Relaxed structures: HfMoO5

Films of HfMoO5 with (100) faces were cut to different thicknesses. Each has the bulk's composition, and bare surfaces. Indices refer to the conventional cell of the ordered crystal (Pmn21). The in-plane lattice was held at the bulk's, and all atoms relaxed.

The (100) surface of HfMoO5 (Pmn21), 3.8 Å film, relaxed in PBEsol (Quantum ESPRESSO):
14
Lattice="3.9311 0 0 0 13.1505 0 0 0 14.9132" pbc="T T F"
O 0.144 2.598 5.788
O 1.979 4.854 6.087
Hf 0.001 4.805 6.615
O 3.9 10.149 6.715
O 3.922 6.687 7.316
O 1.872 8.432 7.302
Mo 0.325 1.926 7.379
Mo 3.606 8.502 7.535
O 0.009 0.111 7.597
O 2.059 1.857 7.611
O 0.031 3.574 8.198
Hf 3.93 11.38 8.298
O 1.953 11.429 8.826
O 3.787 9.173 9.126

The (100) surface of HfMoO5 (Pmn21), 5.7 Å film, relaxed in PBEsol (Quantum ESPRESSO):
21
Lattice="3.9311 0 0 0 13.1505 0 0 0 16.8263" pbc="T T F"
O 2.055 8.602 5.363
O 2.11 4.831 5.996
O 0.101 6.975 6.355
Hf 0.15 4.81 6.524
Mo 3.046 8.383 6.705
O 0.143 9.85 6.847
O 0.172 2.746 6.89
O 0.168 0.041 8.413
Mo 0.453 1.846 8.413
O 2.188 1.81 8.413
O 0.15 5.123 8.413
O 2.245 8.084 8.413
O 2.15 11.021 8.413
Hf 0.196 11.186 8.413
O 0.172 2.746 9.936
O 0.143 9.85 9.979
Mo 3.046 8.383 10.122
Hf 0.15 4.81 10.302
O 0.101 6.975 10.471
O 2.11 4.831 10.83
O 2.055 8.602 11.463

The (100) surface of HfMoO5 (Pmn21), 7.7 Å film, relaxed in PBEsol (Quantum ESPRESSO):
28
Lattice="3.9311 0 0 0 13.1505 0 0 0 18.7395" pbc="T T F"
O 3.765 9.196 5.362
O 1.953 4.394 5.83
Hf 3.916 4.504 6.34
O 3.9 6.519 6.383
O 0.054 2.395 6.774
Mo 3.611 8.272 6.759
O 1.865 8.213 7.024
O 1.99 11.639 8.004
O 3.9 9.44 8.324
O 0.033 4.375 8.352
Mo 0.308 2.194 8.518
Hf 0.023 11.558 8.507
O 2.04 2.318 8.614
O 0.063 0.462 8.896
O 3.868 7.037 9.844
O 1.891 8.893 10.125
Hf 3.908 4.982 10.232
Mo 3.623 8.77 10.221
O 0.031 2.864 10.415
O 3.898 10.95 10.388
O 1.941 5.064 10.736
O 2.066 1.638 11.715
Mo 0.32 1.697 11.981
O 3.877 8.97 11.965
Hf 0.015 11.079 12.399
O 0.031 13.094 12.356
O 1.978 10.969 12.91
O 0.166 2.62 13.378

The (100) surface of HfMoO5 (Pmn21), 9.6 Å film, relaxed in PBEsol (Quantum ESPRESSO):
35
Lattice="3.9311 0 0 0 13.1505 0 0 0 20.6527" pbc="T T F"
O 3.756 9.166 5.475
O 1.958 4.366 5.836
Hf 3.918 4.406 6.36
O 3.891 6.471 6.382
O 0.084 2.319 6.687
Mo 3.606 8.177 6.829
O 1.859 8.136 7.133
O 2.002 11.438 7.884
O 0.038 4.218 8.336
Mo 0.335 2.111 8.442
Hf 0.037 11.506 8.396
O 2.062 2.173 8.541
O 3.899 9.295 8.477
O 0.056 0.341 8.71
O 0.043 2.72 10.326
Hf 3.912 4.842 10.326
O 1.95 5.224 10.326
O 3.857 7.124 10.326
Mo 3.63 8.841 10.326
O 1.897 8.962 10.326
O 3.919 11.027 10.326
O 0.056 0.341 11.942
O 2.062 2.173 12.111
Mo 0.335 2.111 12.21
O 3.899 9.295 12.175
O 0.038 4.218 12.316
Hf 0.037 11.506 12.257
O 2.002 11.438 12.769
O 1.859 8.136 13.52
Mo 3.606 8.177 13.823
O 0.084 2.319 13.965
Hf 3.918 4.406 14.293
O 3.891 6.471 14.271
O 1.958 4.366 14.817
O 3.756 9.166 15.178
